Relaxed structures: AlB2N3

Hydrostatic pressure was applied to AlB2N3. The atoms and the lattice relaxed at each pressure.

AlB2N3 (Amm2), at 1 GPa, relaxed in PBE+D3(BJ) (VASP):
{"group": "Amm2", "cell": {"a": 6.501, "b": 2.694, "c": 14.43}, "sites": [["Al", "2a", 0, 0, 0.0166], ["Al", "2a", 0, 0, 0.336], ["B", "2a", 0, 0, 0.6749], ["B", "2b", 0.5, 0, 0.3249], ["B", "2b", 0.5, 0, 0.66], ["B", "2b", 0.5, 0, 0.9921], ["N", "2a", 0, 0, 0.1333], ["N", "2a", 0, 0, 0.4505], ["N", "2a", 0, 0, 0.7691], ["N", "2b", 0.5, 0, 0.2146], ["N", "2b", 0.5, 0, 0.5474], ["N", "2b", 0.5, 0, 0.8806]]}

AlB2N3 (Amm2), at 2 GPa, relaxed in PBE+D3(BJ) (VASP):
{"group": "Amm2", "cell": {"a": 6.351, "b": 2.69, "c": 14.417}, "sites": [["Al", "2a", 0, 0, 0.0165], ["Al", "2a", 0, 0, 0.3359], ["B", "2a", 0, 0, 0.6748], ["B", "2b", 0.5, 0, 0.325], ["B", "2b", 0.5, 0, 0.6602], ["B", "2b", 0.5, 0, 0.9922], ["N", "2a", 0, 0, 0.1331], ["N", "2a", 0, 0, 0.4503], ["N", "2a", 0, 0, 0.7689], ["N", "2b", 0.5, 0, 0.2148], ["N", "2b", 0.5, 0, 0.5476], ["N", "2b", 0.5, 0, 0.8807]]}

AlB2N3 (Amm2), at 3 GPa, relaxed in PBE+D3(BJ) (VASP):
{"group": "Amm2", "cell": {"a": 6.233, "b": 2.686, "c": 14.405}, "sites": [["Al", "2a", 0, 0, 0.0165], ["Al", "2a", 0, 0, 0.3359], ["B", "2a", 0, 0, 0.6747], ["B", "2b", 0.5, 0, 0.325], ["B", "2b", 0.5, 0, 0.6603], ["B", "2b", 0.5, 0, 0.9922], ["N", "2a", 0, 0, 0.1331], ["N", "2a", 0, 0, 0.4503], ["N", "2a", 0, 0, 0.7688], ["N", "2b", 0.5, 0, 0.2149], ["N", "2b", 0.5, 0, 0.5476], ["N", "2b", 0.5, 0, 0.8807]]}

AlB2N3 (Amm2), at 4 GPa, relaxed in PBE+D3(BJ) (VASP):
{"group": "Amm2", "cell": {"a": 6.133, "b": 2.683, "c": 14.393}, "sites": [["Al", "2a", 0, 0, 0.0166], ["Al", "2a", 0, 0, 0.336], ["B", "2a", 0, 0, 0.6747], ["B", "2b", 0.5, 0, 0.3248], ["B", "2b", 0.5, 0, 0.6603], ["B", "2b", 0.5, 0, 0.992], ["N", "2a", 0, 0, 0.1332], ["N", "2a", 0, 0, 0.4503], ["N", "2a", 0, 0, 0.7688], ["N", "2b", 0.5, 0, 0.2149], ["N", "2b", 0.5, 0, 0.5476], ["N", "2b", 0.5, 0, 0.8807]]}
